Relaxed structures: Ge5Si9

Shear strain was applied to Ge5Si9 between [100] and [001]. The strain is the decrease of the right angle between them, in hundredths of a radian. Indices refer to the conventional cell of the ordered crystal (Imm2). On the cubic axes of the simpler crystal in which Si and Ge aren't told apart, [001] is of the type <100> and [100] is of the type <110>. Only the atoms relaxed in the strained cells.

Ge5Si9 (Imm2), +1.12% shear strain between [100] and [001], relaxed in PBEsol (VASP):
{"group": "Cm", "cell": {"a": 38.653, "b": 3.903, "c": 3.902, "beta": 95.15}, "sites": [["Ge", "2a", 0.1397, 0.5, 0.6399], ["Ge", "2a", 0.1773, 0.5, 0.1754], ["Ge", "2a", 0.2147, 0, 0.2165], ["Ge", "2a", 0.2523, 0, 0.7519], ["Ge", "2a", 0.359, 0, 0.3609], ["Si", "2a", 0.0342, 0.5, 0.0329], ["Si", "2a", 0.069, 0, 0.0692], ["Si", "2a", 0.1037, 0, 0.602], ["Si", "2a", 0.2883, 0.5, 0.7897], ["Si", "2a", 0.3229, 0.5, 0.3224], ["Si", "2a", 0.3951, 0, 0.8948], ["Si", "2a", 0.4298, 0.5, 0.9308], ["Si", "2a", 0.4646, 0.5, 0.4635], ["Si", "2a", 0.4994, 0, 0.5001]]}

Ge5Si9 (Imm2), +2.25% shear strain between [100] and [001], relaxed in PBEsol (VASP):
{"group": "Cm", "cell": {"a": 38.611, "b": 3.903, "c": 3.902, "beta": 94.51}, "sites": [["Ge", "2a", 0.1397, 0.5, 0.6407], ["Ge", "2a", 0.1773, 0.5, 0.1739], ["Ge", "2a", 0.2147, 0, 0.2179], ["Ge", "2a", 0.2523, 0, 0.751], ["Ge", "2a", 0.359, 0, 0.3625], ["Si", "2a", 0.0342, 0.5, 0.0317], ["Si", "2a", 0.069, 0, 0.0697], ["Si", "2a", 0.1037, 0, 0.6005], ["Si", "2a", 0.2883, 0.5, 0.791], ["Si", "2a", 0.3229, 0.5, 0.3218], ["Si", "2a", 0.3951, 0, 0.8941], ["Si", "2a", 0.4298, 0.5, 0.9318], ["Si", "2a", 0.4646, 0.5, 0.4625], ["Si", "2a", 0.4994, 0, 0.501]]}

Ge5Si9 (Imm2), +3.38% shear strain between [100] and [001], relaxed in PBEsol (VASP):
{"group": "Cm", "cell": {"a": 38.57, "b": 3.903, "c": 3.902, "beta": 93.87}, "sites": [["Ge", "2a", 0.1397, 0.5, 0.6415], ["Ge", "2a", 0.1773, 0.5, 0.1725], ["Ge", "2a", 0.2147, 0, 0.2192], ["Ge", "2a", 0.2523, 0, 0.7502], ["Ge", "2a", 0.359, 0, 0.364], ["Si", "2a", 0.0342, 0.5, 0.0305], ["Si", "2a", 0.069, 0, 0.07], ["Si", "2a", 0.1037, 0, 0.5988], ["Si", "2a", 0.2883, 0.5, 0.7924], ["Si", "2a", 0.3229, 0.5, 0.3212], ["Si", "2a", 0.3951, 0, 0.8935], ["Si", "2a", 0.4298, 0.5, 0.9327], ["Si", "2a", 0.4646, 0.5, 0.4614], ["Si", "2a", 0.4994, 0, 0.5019]]}
